Y3FeSn (Pm-3m)

This crystal was built from La3FeSn (P4mm) by replacing La by Sc, then replacing Sc by Y.

How was it computed?
PBEsol: plane-wave DFT (VASP), gave the structure
PET-OMat-S: machine-learned potential, relaxed for itself
r2SCAN: meta-GGA DFT (VASP), relaxed for itself
MVS: meta-GGA DFT (VASP), at the PBEsol geometry

Computing times, on virtual CPUs of a shared Intel Xeon server
Method | k-points | One run
PBEsol (VASP) | 8×8×8 | not given
r2SCAN (VASP) | 8×8×8 | not given
MVS (VASP) | 8×8×8 | not given
RPA@r2SCAN (VASP) | n/a | not given
PET-OMat-S | n/a | under 1 s on 1 CPU
PBEsol+DMFT (w2dynamics) | 12×12×12 | 4.4 min on 8 CPUs
One run is the wall time to compute the 5-atom cell from scratch, at fixed geometry with those k-points, plus any analysis of its bands, orbitals and charges, which differs between methods. The RPA's time for a cell covers about twenty starts of its program, on the primitive cell and several k-meshes, which count as one run. DMFT's k-points and times are for primitive cells, which can have fewer atoms, and one run covers its bands and all the iterations of its loop.

A machine-learned potential finds that this structure, once disturbed, distorts and gains at least 112 meV per atom. The properties listed below are for a state with no moment on Fe. MVS is the meta-GGA “made very simple”, a forerunner of SCAN. The density of states is a broadened average over interpolated bands, and can be 20% or more from the value at the Fermi level itself.

What does the calculation predict?
Method | Formation energy (eV/atom) | Volume per atom (Å³) | Bulk modulus (GPa) | Density of states at E_F (states/eV per atom)
PBEsol | −0.204 | 25.40 | n/a | 0.79
PET-OMat-S | −0.158 | 26.66 | 54 | n/a
r2SCAN | −0.099 | 26.40 | n/a | 0.67
MVS | n/a | n/a | n/a | 0.72

It has no band gap in PBEsol, and the states at the Fermi level are mainly Y d and Fe d. Dynamical mean-field theory (PBEsol+DMFT in w2dynamics; U = 6.6 eV and J = 0.82 eV on Fe d) describes the paramagnet at 600 K. Such results depend on U and J. The paramagnet is a Fermi liquid. It has a mass enhancement of 1.1 and no large unscreened d moment.

What is known of its stability?
At 0 K, PET-OMat-S finds it unstable, with imaginary vibration in a supercell of 40 atoms (down to 82i cm⁻¹). The RPA's numerical error is about 5 meV per atom in a crystal with a clear gap and 15 in one without, or at times three times that, so it doesn't resolve smaller differences. Its formation energies count from magnetic elements whose own energies can be 0.1 to 0.2 eV per atom off. In RPA@r2SCAN (VASP), at the PBEsol geometry and so with some strain energy, this crystal's formation energy from the elements is −0.080 eV/atom.

Where are the atoms?
data_Y3FeSn
_symmetry_space_group_name_H-M 'Pm-3m'
_symmetry_Int_Tables_number 221
_cell_length_a 5.027
_cell_length_b 5.027
_cell_length_c 5.027
_cell_angle_alpha 90
_cell_angle_beta 90
_cell_angle_gamma 90
loop_
_atom_site_label
_atom_site_fract_x
_atom_site_fract_y
_atom_site_fract_z
Fe1 0 0 0
Sn1 0.5 0.5 0.5
Y1 0 0 0.5